Be2Si2P3As (C2)

This crystal was modelled from Mg2Si2P3As (C2) by replacing Mg by Be.

Method
VASP relaxed the cell in r2SCAN, with PBE PAW potentials (Be, Si, P, As), a 450 eV cutoff, Gaussian smearing of 0.02 eV. That geometry also served for the hybrid HSE06 (VASP). A copy was also relaxed with PBEsol (VASP).

Computing times, on virtual CPUs of a shared Intel Xeon server
Method | k-points | One run
r2SCAN (VASP) | 5×5×5 | 3.7 min on 1 CPU
PBEsol (VASP) | 5×5×5 | 64 s on 1 CPU
mBJ (VASP) | 5×5×5 | 3.3 min on 1 CPU
mTASK (VASP) | 5×5×5 | 2.2 min on 1 CPU
HSE06 (VASP) | 3×3×3 | 2 min on 4 CPUs
PBEsol0 (VASP) | 3×3×3 | 1.9 min on 4 CPUs
One run is the wall time to compute the 8-atom cell from scratch, at fixed geometry with those k-points, plus any analysis of its bands, orbitals and charges, which differs between methods.

The formation energy's elemental references include orthorhombic P. The thermal expansion is from quasi-harmonic theory to first order, for the perfect crystal. Against 74 measured crystals, r2SCAN's mean coefficient was typically 10% off, and one time in ten 30% or more. PBEsol's was no worse, at 9% and 21%. The phonons were computed in supercells, with k-meshes of their own. The learned potential's expansion is only a rough guide: typically 10% off PBEsol's, and at times a third or more.

Properties
Property | r2SCAN | HSE06 | PBEsol
Band gap (eV) | 1.29 | 1.70 | 0.83
Formation energy (eV/atom) | −0.410 | n/a | −0.333
Volume per atom (Å³) | 17.21 | n/a | 17.04
Mean linear thermal expansion coefficient at 300 K (10⁻⁶/K) | 4.50 | n/a | 4.17

In r2SCAN the gap is indirect; the valence edge is mainly P p and As p. The hybrid PBEsol0 in the program VASP disagrees on the band gap, giving 2.30 eV.

Stability
At 0 K, r2SCAN finds no imaginary vibration at the zone centre.

Structure
data_Be2Si2P3As
_symmetry_space_group_name_H-M 'C2'
_symmetry_Int_Tables_number 5
_cell_length_a 11.515
_cell_length_b 5.167
_cell_length_c 5.173
_cell_angle_alpha 90
_cell_angle_beta 116.52
_cell_angle_gamma 90
loop_
_atom_site_label
_atom_site_fract_x
_atom_site_fract_y
_atom_site_fract_z
Be1 0.1281 0.0013 0.87
Si1 0.3731 0.015 0.6173
P1 0 0.7726 0.5
P2 0.25 0.7592 0.2386
As1 0 0.2408 0